Relaxed structures: Si3CGe2

The amount of P in Si3CGe2 was varied, by putting it in place of one Ge atom in cells of 30 and 12 atoms. In each cell the atoms and the lattice relaxed.

P substituting for Ge in Si3CGe2 (Imm2), 10% P, relaxed in PBEsol (GPAW):
30
Lattice="-5.4501 -5.4426 -2.5496 5.4503 -5.441 2.5462 -7.2667 0.0017 5.0952" pbc="T T T"
Si -5.435 -5.461 -2.197
C -3.581 -5.456 -1.257
Si -3.594 -7.002 -0.163
Si -3.629 -3.903 -0.168
C -1.809 -10.839 1.26
Ge -5.43 -7.209 1.292
P -1.817 -7.19 1.268
Ge 1.798 -7.21 1.31
Ge -5.455 -3.664 1.287
Ge 1.843 -3.686 1.277
Ge -1.815 -3.648 1.286
Si -5.474 -9.347 2.347
Si -1.815 -9.291 2.351
Si -5.453 -1.545 2.375
Si -1.796 -1.506 2.371
Si -5.473 -5.45 2.892
Si -9.067 -5.444 2.876
Si -1.824 -5.447 2.852
Si 1.813 -5.433 2.892
Ge -7.273 -9.13 3.85
Ge -3.648 -9.113 3.806
C -3.627 -5.462 3.78
C -0.033 -5.46 3.792
Ge -7.286 -1.77 3.826
Ge -3.618 -1.768 3.833
C -7.298 -5.452 3.853
Si -7.294 -6.997 4.948
Si -3.663 -6.994 4.902
Si -7.267 -3.882 4.926
Si -3.612 -3.913 4.89

P substituting for Ge in Si3CGe2 (Imm2), 10% P, relaxed in PBE (CP2K):
30
Lattice="-5.5058 -5.4801 -2.5692 5.5062 -5.4786 2.5654 -7.3411 0.002 5.134" pbc="T T T"
Si -5.494 -5.498 -2.22
C -3.61 -5.492 -1.253
Si -3.631 -7.048 -0.161
Si -3.663 -3.93 -0.168
C -1.827 -10.915 1.28
Ge -5.486 -7.26 1.295
Ge 1.817 -7.26 1.31
P -1.835 -7.244 1.272
Ge -5.508 -3.687 1.289
Ge -1.833 -3.672 1.287
Ge 1.861 -3.711 1.28
Si -5.528 -9.412 2.369
Si -1.834 -9.362 2.377
Si -5.51 -1.554 2.395
Si -1.815 -1.517 2.394
Si -9.161 -5.482 2.895
Si -5.526 -5.488 2.909
Si -1.842 -5.483 2.87
Si 1.833 -5.471 2.908
Ge -3.686 -9.172 3.831
C -3.662 -5.499 3.821
C -0.033 -5.497 3.831
Ge -7.358 -1.785 3.85
Ge -7.349 -9.191 3.869
C -7.382 -5.489 3.893
Ge -3.656 -1.779 3.855
Si -3.697 -7.039 4.942
Si -3.652 -3.94 4.929
Si -7.37 -7.044 4.987
Si -7.343 -3.911 4.966

P substituting for Ge in Si3CGe2 (Imm2), 25% P, relaxed in PBEsol (GPAW):
12
Lattice="-3.6671 -0.0178 -5.0259 3.6598 -0.0144 -5.0208 -1.836 -5.3959 -2.53" pbc="T T T"
Si -0.023 -0.081 -9.666
Ge -1.856 -3.674 -8.818
Si -1.856 -1.579 -7.706
Si -1.828 -5.405 -7.198
C -3.626 -5.379 -6.313
Ge -0.014 -1.765 -6.255
P -3.665 -1.735 -6.302
Si -0.01 -3.905 -5.237
Si -3.661 -3.814 -5.231
Ge -1.818 -3.656 -3.764
C 1.79 -0.052 -3.795
Si -1.817 -1.518 -2.667

P substituting for Ge in Si3CGe2 (Imm2), 25% P, relaxed in PBE (CP2K):
12
Lattice="-3.7243 -0.0285 -5.0644 3.7086 -0.0241 -5.0533 -1.8653 -5.4315 -2.5603" pbc="T T T"
Si -0.041 -0.133 -9.714
Ge -1.896 -3.708 -8.927
Si -1.899 -1.601 -7.782
Si -1.867 -5.438 -7.281
P -3.716 -1.773 -6.358
C -3.608 -5.419 -6.344
Ge -0.03 -1.775 -6.325
Si -3.69 -3.853 -5.264
Si -0.04 -3.93 -5.285
Ge -1.844 -3.686 -3.778
C 1.75 -0.047 -3.813
Si -1.832 -1.531 -2.679
